Tetragonal Mn4Ta4Si7 from first principles

The starting structure is that of Fe4Ta4Si7 (I4/mmm), with Fe replaced by Mn.

VASP relaxed the atoms and the lattice in PBE, with PBE PAW potentials (Si, Mn_pv, Ta_pv), a 520 eV cutoff, Gaussian smearing of 0.1 eV and 6×6×6 k-points along the computed cell's own vectors. The spins are collinear and spin–orbit coupling is left out, so no moment has an orbital part. An atom's moment is the part within a sphere round it, so the atoms' moments needn't add up to the cell's. In a test, such moments on V to Ni lay typically 0.2 to 0.4 μB from measured ordered moments. In a test, a search of spin orders like the one below ended with antiparallel spins for three in four known antiferromagnets, and with parallel ones for seven in eight ferromagnets.

Computing times, on virtual CPUs of a shared Intel Xeon server
Method | k-points | Work | Runs | Total CPU time
PBE (VASP) | 6×6×6 | 1 cell of 30 atoms, relaxed | 4 | 13 h
A total includes any relaxation, mostly from another method's geometry, and further runs for band edges, spin states, other properties or references, whose cells and meshes can differ.

The PBE formation energy is against the pure elements, each relaxed by the same method, and has no fitted corrections. In a test on known compounds, such values lay typically 0.05 eV per atom from measured enthalpies, and over 0.18 in one case of ten. It doesn't show whether the crystal is stable against other compounds.

The crystal is tetragonal (I4/mmm). Its 30-atom cell in JSON:
{"lattice_angstrom": [[-6.38, 6.38, 2.4794], [6.38, -6.38, 2.4794], [6.38, 6.38, -2.4794]], "species": ["Si", "Si", "Si", "Si", "Si", "Si", "Si", "Si", "Si", "Si", "Si", "Si", "Si", "Si", "Mn", "Mn", "Mn", "Mn", "Mn", "Mn", "Mn", "Mn", "Ta", "Ta", "Ta", "Ta", "Ta", "Ta", "Ta", "Ta"], "fractional": [[0.2929, 0.2929, 0.5857], [0.7071, 0.7071, 0.4143], [0.7071, 0.2929, 0.0], [0.2929, 0.7071, 0.0], [0.0, 0.294, 0.294], [0.0, 0.706, 0.706], [0.706, 0.0, 0.706], [0.294, 0.0, 0.294], [0.5, 0.9065, 0.4065], [0.5, 0.0935, 0.5935], [0.0935, 0.5, 0.5935], [0.9065, 0.5, 0.4065], [0.7511, 0.7511, 0.0], [0.2489, 0.2489, 0.0], [0.3999, 0.8999, 0.7997], [0.1001, 0.6001, 0.2003], [0.1001, 0.8999, 0.5], [0.3999, 0.6001, 0.5], [0.6001, 0.3999, 0.5], [0.8999, 0.1001, 0.5], [0.8999, 0.3999, 0.7997], [0.6001, 0.1001, 0.2003], [0.1349, 0.1349, 0.2698], [0.8651, 0.8651, 0.7302], [0.8651, 0.1349, 0.0], [0.1349, 0.8651, 0.0], [0.5, 0.6911, 0.1911], [0.5, 0.3089, 0.8089], [0.3089, 0.5, 0.8089], [0.6911, 0.5, 0.1911]]}

Spin moments in μB, in the same order of atoms:
PBE: −0.03 −0.03 −0.03 −0.03 −0.04 −0.04 −0.04 −0.04 −0.03 −0.03 −0.03 −0.03 0.00 0.00 1.15 1.15 1.15 1.15 1.15 1.15 1.15 1.15 −0.02 −0.02 −0.02 −0.02 0.01 0.01 0.01 0.01

Net spin moment of the 30-atom cell: PBE gives 8.76 μB
Formation energy: PBE gives −0.516 eV/atom
Volume: PBE gives 13.46 Å³ per atom

In PBE the state given has parallel spins, and no gap or one of under 0.1 eV. Its spins started with sizes of 4 μB on Mn. The crystal was first relaxed from a start with parallel spins, and two other patterns of signs were then tried at that geometry. The first state is the one given. The nearest other had antiparallel spins that don't cancel, with a net moment of 4.41 μB for this cell, and lay 6 meV per atom of Mn above it. So small a difference leaves the true order open. The relaxation kept the symmetry of the atoms and their starting spins. Any distortions of under 0.02 Å were then averaged out.